Relaxed structures: W2SSeTe2

In W2SSeTe2, one Te atom in 8 (site 1 of 2) was replaced by Cl or Sb. All runs used one cell of 24 atoms, in which the atoms and the lattice relaxed.

Cl substituting for Te (site 1 of 2) in W2SSeTe2 (P3m1), 1 in 8, relaxed in r2SCAN+rVV10 (VASP):
{"group": "P3m1", "cell": {"a": 6.711, "c": 13.477}, "sites": [["Cl", "1a", 0, 0, 0.1321], ["S", "1a", 0, 0, 0.3819], ["S", "3d", 0.0092, 0.5046, 0.367], ["Se", "1c", "2/3", "1/3", 0.8756], ["Se", "3d", 0.1663, 0.3326, 0.8757], ["Te", "1c", "2/3", "1/3", 0.6137], ["Te", "3d", 0.0001, 0.5001, 0.1212], ["Te", "3d", 0.1669, 0.3339, 0.614], ["W", "1a", 0, 0, 0.754], ["W", "1c", "2/3", "1/3", 0.2628], ["W", "3d", 0.1535, 0.3069, 0.261], ["W", "3d", 0.5001, 0.0001, 0.7544]]}

Cl substituting for Te (site 1 of 2) in W2SSeTe2 (P3m1), 1 in 8, relaxed in rev-vdW-DF2 (VASP):
{"group": "P3m1", "cell": {"a": 6.7, "c": 13.379}, "sites": [["Cl", "1a", 0, 0, 0.1302], ["S", "1a", 0, 0, 0.3846], ["S", "3d", 0.0093, 0.5047, 0.3689], ["Se", "1c", "2/3", "1/3", 0.878], ["Se", "3d", 0.1662, 0.3324, 0.8781], ["Te", "1c", "2/3", "1/3", 0.611], ["Te", "3d", 0.0002, 0.5001, 0.1189], ["Te", "3d", 0.167, 0.3339, 0.6113], ["W", "1a", 0, 0, 0.7539], ["W", "1c", "2/3", "1/3", 0.2632], ["W", "3d", 0.1532, 0.3065, 0.2613], ["W", "3d", 0.5001, 0.0001, 0.7544]]}

Sb substituting for Te (site 1 of 2) in W2SSeTe2 (P3m1), 1 in 8, relaxed in r2SCAN+rVV10 (VASP):
{"group": "P3m1", "cell": {"a": 6.792, "c": 13.358}, "sites": [["S", "1a", 0, 0, 0.3733], ["S", "3d", 0.5009, 0.0018, 0.3726], ["Sb", "1a", 0, 0, 0.12], ["Se", "1c", "2/3", "1/3", 0.8729], ["Se", "3d", 0.1667, 0.3334, 0.873], ["Te", "1c", "2/3", "1/3", 0.6114], ["Te", "3d", 0.0012, 0.5006, 0.1253], ["Te", "3d", 0.1666, 0.3332, 0.6114], ["W", "1a", 0, 0, 0.7517], ["W", "1c", "2/3", "1/3", 0.2664], ["W", "3d", 0.0002, 0.5001, 0.7516], ["W", "3d", 0.1659, 0.3317, 0.2675]]}

Sb substituting for Te (site 1 of 2) in W2SSeTe2 (P3m1), 1 in 8, relaxed in rev-vdW-DF2 (VASP):
{"group": "P3m1", "cell": {"a": 6.786, "c": 13.24}, "sites": [["S", "1a", 0, 0, 0.3752], ["S", "3d", 0.5008, 0.0017, 0.3745], ["Sb", "1a", 0, 0, 0.1169], ["Se", "1c", "2/3", "1/3", 0.8758], ["Se", "3d", 0.1666, 0.3333, 0.8759], ["Te", "1c", "2/3", "1/3", 0.6091], ["Te", "3d", 0.0012, 0.5006, 0.1226], ["Te", "3d", 0.1666, 0.3332, 0.6091], ["W", "1a", 0, 0, 0.7521], ["W", "1c", "2/3", "1/3", 0.2665], ["W", "3d", 0.0002, 0.5001, 0.752], ["W", "3d", 0.1658, 0.3317, 0.2675]]}
